Relaxed structures: Pt5NiGe4

Films of Pt5NiGe4 with (010) faces were cut to different thicknesses. Each has the bulk's composition, and bare surfaces. Indices refer to the conventional cell of the ordered crystal (Amm2). The in-plane lattice was held at the bulk's, and all atoms relaxed.

The (010) surface of Pt5NiGe4 (Amm2), 3.5 Å film, relaxed in r2SCAN:
20
Lattice="7.4383 0 0 0 12.1206 0 0 0 14.7313" pbc="T T F"
Ge 1.674 11.872 5.152
Ge 5.764 11.872 5.152
Pt 3.719 11.766 6.482
Pt 2.269 1.798 6.561
Pt 5.169 1.798 6.561
Ni 0 0.336 6.67
Ge 0 2.578 6.875
Ge 3.719 3.685 6.999
Pt 1.382 10.479 7.223
Pt 6.056 10.479 7.223
Pt 1.382 4.419 7.508
Pt 6.056 4.419 7.508
Ge 3.719 9.745 7.732
Ge 0 8.639 7.856
Ni 0 6.396 8.061
Pt 3.719 5.706 8.25
Pt 2.269 7.858 8.171
Pt 5.169 7.858 8.171
Ge 1.674 5.812 9.579
Ge 5.764 5.812 9.579

The (010) surface of Pt5NiGe4 (Amm2), 3.5 Å film, relaxed in PBEsol:
20
Lattice="7.4272 0 0 0 12.0438 0 0 0 14.7313" pbc="T T F"
Ge 1.641 11.791 5.156
Ge 5.786 11.791 5.156
Pt 3.714 11.678 6.453
Pt 2.271 1.776 6.571
Pt 5.156 1.776 6.571
Ni 0 0.344 6.706
Ge 0 2.569 6.867
Ge 3.714 3.669 6.978
Pt 1.386 10.424 7.245
Pt 6.041 10.424 7.245
Pt 1.386 4.402 7.487
Pt 6.041 4.402 7.487
Ge 3.714 9.691 7.753
Ge 0 8.591 7.864
Ni 0 6.366 8.026
Pt 2.271 7.798 8.16
Pt 5.156 7.798 8.16
Pt 3.714 5.656 8.278
Ge 1.641 5.769 9.575
Ge 5.786 5.769 9.575

The (010) surface of Pt5NiGe4 (Amm2), 5.2 Å film, relaxed in r2SCAN:
30
Lattice="7.4383 0 0 0 12.1206 0 0 0 16.4626" pbc="T T F"
Ge 3.719 3.295 6.529
Pt 3.719 5.715 6.525
Ge 1.739 0.02 6.572
Ge 5.699 0.02 6.572
Pt 1.367 4.224 6.585
Pt 6.071 4.224 6.585
Pt 2.284 7.925 6.619
Pt 5.154 7.925 6.619
Ge 0 8.728 6.55
Ni 0 6.376 6.725
Ni 0 0.482 8.231
Pt 2.296 1.896 8.231
Pt 5.142 1.896 8.231
Ge 0 2.918 8.231
Ge 1.845 6.041 8.231
Ge 5.593 6.041 8.231
Ge 3.719 9.202 8.231
Pt 1.351 10.25 8.231
Pt 6.087 10.25 8.231
Pt 3.719 11.686 8.231
Ni 0 6.376 9.737
Pt 2.284 7.925 9.843
Pt 5.154 7.925 9.843
Ge 1.739 0.02 9.89
Ge 5.699 0.02 9.89
Ge 3.719 3.295 9.933
Pt 1.367 4.224 9.878
Pt 6.071 4.224 9.878
Pt 3.719 5.715 9.937
Ge 0 8.728 9.912

The (010) surface of Pt5NiGe4 (Amm2), 5.2 Å film, relaxed in PBEsol:
30
Lattice="7.4272 0 0 0 12.0438 0 0 0 16.4626" pbc="T T F"
Ge 3.714 3.264 6.544
Pt 3.714 5.678 6.523
Ge 1.728 0.024 6.562
Ge 5.699 0.024 6.562
Pt 1.364 4.193 6.591
Pt 6.063 4.193 6.591
Pt 2.289 7.877 6.623
Pt 5.139 7.877 6.623
Ge 0 8.673 6.579
Ni 0 6.335 6.72
Ni 0 0.474 8.231
Pt 2.295 1.89 8.231
Pt 5.132 1.89 8.231
Ge 0 2.891 8.231
Ge 1.842 6.004 8.231
Ge 5.586 6.004 8.231
Ge 3.714 9.15 8.231
Pt 1.352 10.182 8.231
Pt 6.075 10.182 8.231
Pt 3.714 11.623 8.231
Ni 0 6.335 9.743
Pt 2.289 7.877 9.84
Pt 5.139 7.877 9.84
Ge 1.728 0.024 9.901
Ge 5.699 0.024 9.901
Ge 3.714 3.264 9.918
Pt 1.364 4.193 9.872
Pt 6.063 4.193 9.872
Pt 3.714 5.678 9.94
Ge 0 8.673 9.884

The (010) surface of Pt5NiGe4 (Amm2), 6.9 Å film, relaxed in r2SCAN:
40
Lattice="7.4383 0 0 0 12.1206 0 0 0 18.1939" pbc="T T F"
Ge 3.719 3.257 6.536
Pt 3.719 5.687 6.548
Ge 1.438 0.101 6.586
Ge 6 0.101 6.586
Ge 0 8.698 6.583
Pt 1.361 4.214 6.656
Pt 6.077 4.214 6.656
Pt 2.291 7.901 6.706
Pt 5.148 7.901 6.706
Ni 0 6.371 6.826
Pt 1.378 10.244 8.096
Pt 6.06 10.244 8.096
Pt 3.719 11.725 8.09
Pt 2.281 1.914 8.156
Pt 5.158 1.914 8.156
Ge 0 2.893 8.233
Ge 1.898 6.013 8.247
Ge 5.54 6.013 8.247
Ge 3.719 9.246 8.184
Ni 0 0.434 8.579
Ni 0 6.495 9.615
Ge 1.898 12.073 9.947
Ge 5.54 12.073 9.947
Ge 3.719 3.186 10.01
Pt 2.281 7.975 10.038
Pt 5.158 7.975 10.038
Ge 0 8.954 9.961
Pt 1.378 4.184 10.098
Pt 6.06 4.184 10.098
Pt 3.719 5.664 10.104
Ni 0 0.311 11.367
Pt 2.291 1.841 11.488
Pt 5.148 1.841 11.488
Pt 1.361 10.274 11.538
Pt 6.077 10.274 11.538
Ge 0 2.638 11.611
Ge 1.438 6.161 11.608
Ge 6 6.161 11.608
Pt 3.719 11.747 11.646
Ge 3.719 9.317 11.658

The (010) surface of Pt5NiGe4 (Amm2), 6.9 Å film, relaxed in PBEsol:
40
Lattice="7.4272 0 0 0 12.0438 0 0 0 18.1939" pbc="T T F"
Pt 3.714 5.642 6.536
Ge 1.422 0.134 6.607
Ge 6.006 0.134 6.607
Ge 3.714 3.22 6.563
Pt 1.359 4.171 6.65
Pt 6.069 4.171 6.65
Ge 0 8.627 6.614
Pt 2.29 7.84 6.712
Pt 5.138 7.84 6.712
Ni 0 6.313 6.834
Pt 1.378 10.183 8.096
Pt 6.05 10.183 8.096
Pt 3.714 11.671 8.06
Pt 2.28 1.919 8.21
Pt 5.148 1.919 8.21
Ge 3.714 9.202 8.167
Ge 0 2.882 8.255
Ge 1.91 5.952 8.254
Ge 5.517 5.952 8.254
Ni 0 0.439 8.617
Ni 0 6.461 9.577
Ge 0 8.904 9.939
Ge 1.91 11.974 9.94
Ge 5.517 11.974 9.94
Ge 3.714 3.181 10.027
Pt 2.28 7.941 9.984
Pt 5.148 7.941 9.984
Pt 1.378 4.161 10.097
Pt 6.05 4.161 10.097
Pt 3.714 5.649 10.134
Ni 0 0.291 11.36
Pt 2.29 1.818 11.482
Pt 5.138 1.818 11.482
Pt 1.359 10.193 11.544
Pt 6.069 10.193 11.544
Ge 0 2.605 11.579
Ge 1.422 6.156 11.587
Ge 6.006 6.156 11.587
Ge 3.714 9.242 11.631
Pt 3.714 11.664 11.658
